Computed properties of LaNiF6 (Fm-3m)

This crystal was derived from LaFeF6 (Fm-3m) by replacing Fe by Ni.

How was it computed?
Structure relaxed by PBEsol in our DFT code. Relaxed separately: the machine-learned potential PET-OMat-S and r2SCAN (our DFT code).

Computing times, on virtual CPUs of a shared AMD EPYC server
Method | k-points | One run
PBEsol (our DFT code) | 7×7×7 | 23 s on 1 CPU
r2SCAN (our DFT code) | 7×7×7 | 31 s on 1 CPU
PET-OMat-S | n/a | 2.5 s on 1 CPU
One run is the wall time to compute the 8-atom cell from scratch, at fixed geometry with those k-points, plus any analysis of its bands, orbitals and charges, which differs between methods.

PBEsol: This metal's shear constants change too much with the k-mesh or smearing to give. PBEsol often misses the gap of magnetic compounds like this one. Bulk LaNiF6 was computed with parallel spins. At its relaxed geometry under PBEsol, the lower of two antiparallel starts ends within 15 meV per magnetic atom, so the true order is left open.

Where are the atoms?
data_LaNiF6
_symmetry_space_group_name_H-M 'Fm-3m'
_symmetry_Int_Tables_number 225
_cell_length_a 8.312
_cell_length_b 8.312
_cell_length_c 8.312
_cell_angle_alpha 90
_cell_angle_beta 90
_cell_angle_gamma 90
loop_
_atom_site_label
_atom_site_fract_x
_atom_site_fract_y
_atom_site_fract_z
F1 0 0 0.276
Ni1 0 0 0.5
La1 0 0 0

What does the calculation predict?
Method | Formation energy (eV/atom) | Spin moment per atom (μB) | Volume per atom (Å³) | Bulk modulus (GPa)
PBEsol | −2.777 | 0.12 | 17.95 | 84
PET-OMat-S | n/a | n/a | 19.09 | 77
r2SCAN | −3.091 | 0.12 | 18.23 | n/a

It has no band gap in PBEsol, and the states at the Fermi level are mainly Ni d and F p. The hybrid HSE06 in our DFT code has no result, as its electronic state failed the program's own checks. The hybrid HSE06 in the program VASP has no result, as it failed a test of convergence.

What is known of its stability?
At 0 K, PBEsol finds a vibration that is very soft or unstable.